Th2Pd2In (P4/mbm)

The starting structure is a calculated one from the Open Quantum Materials Database.

We optimised the atoms and lattice with plane-wave r2SCAN in our DFT code, keeping the symmetry. We then ran the hybrid HSE06 (our DFT code) on the result. For comparison we relaxed it with PBEsol (our DFT code) and the machine-learned potential PET-MAD-S 1.6.

Computing times, on virtual CPUs of a shared Intel Xeon server
Method | k-points | One run
r2SCAN (our DFT code) | 5×5×9 | 1.9 min on 1 CPU
r2SCAN (VASP) | 5×5×9 | not given
PBEsol (our DFT code) | 5×5×9 | 60 s on 1 CPU
r2SCAN+D3(BJ)-ATM+SOC (our DFT code) | 5×5×9 | 3 min on 2 CPUs
HSE06 (our DFT code) | 5×5×9 | 98 s on 12 CPUs
HSE03 (our DFT code) | 5×5×9 | 1.7 min on 12 CPUs
PET-MAD-S 1.6 | n/a | under 1 s on 1 CPU
One run is the wall time to compute the 10-atom cell from scratch, at fixed geometry with those k-points, plus any analysis of its bands, orbitals and charges, which differs between methods.

HSE06 tends to make a metal's bands too wide and its moments too large, so a GGA is often nearer to measurement. The density of states is a broadened average over interpolated bands, and can be 20% or more from the value at the Fermi level itself.

Property | r2SCAN | HSE06 | PBEsol | PET-MAD-S 1.6
Formation energy (eV/atom) | −0.856 | n/a | −0.792 | −0.890
Volume per atom (Å³) | 24.05 | n/a | 23.25 | 23.97
Bulk modulus (GPa) | n/a | n/a | 113 | 106
Density of states at E_F (states/eV per atom) | 0.69 | 0.60 | 0.75 | n/a
Shear modulus (GPa) | n/a | n/a | 36 | 32
Debye temperature from elasticity (K) | n/a | n/a | 209 | 197
Highest phonon at Γ (cm⁻¹) | n/a | n/a | 164 | 154

It has no band gap in r2SCAN. It has none in HSE06 or HSE03 either.

At 0 K, PBEsol finds no imaginary vibration at the zone centre, though PET-MAD-S 1.6 finds a vibration that is very soft or unstable.

The crystal is tetragonal (P4/mbm). Its primitive cell in POSCAR format:
Th2Pd2In
1.0
7.8954 0 0
0 7.8954 0
0 0 3.8575
Pd In Th
4 2 4
Direct
0.3719 0.8719 0.5
0.6281 0.1281 0.5
0.1281 0.3719 0.5
0.8719 0.6281 0.5
0 0 0.5
0.5 0.5 0.5
0.1755 0.6755 0
0.8245 0.3245 0
0.3245 0.1755 0
0.6755 0.8245 0